Relaxed structures: Mn2PCl

In Mn2PCl, the spins of the Mn atoms were started parallel, alternating in sign from one plane of Mn to the next, or absent. The atoms, the lattice and the sizes of the moments relaxed in each state.

Mn2PCl (P3m1), spins alternating (0001) planes, relaxed in PBEsol (VASP) (doubtful):
{"group": "P3m1", "cell": {"a": 2.997, "c": 7.63}, "sites": [["Cl", "1c", "2/3", "1/3", 0.3303], ["Mn", "1a", 0, 0, 0.5531], ["Mn", "1c", "2/3", "1/3", 0.0342], ["P", "1a", 0, 0, 0.8523]]}

Mn2PCl (P3m1), no spin, relaxed in PBEsol (VASP):
{"group": "P3m1", "cell": {"a": 2.827, "c": 7.373}, "sites": [["Cl", "1c", "2/3", "1/3", 0.3434], ["Mn", "1a", 0, 0, 0.5418], ["Mn", "1c", "2/3", "1/3", 0.0421], ["P", "1a", 0, 0, 0.8427]]}
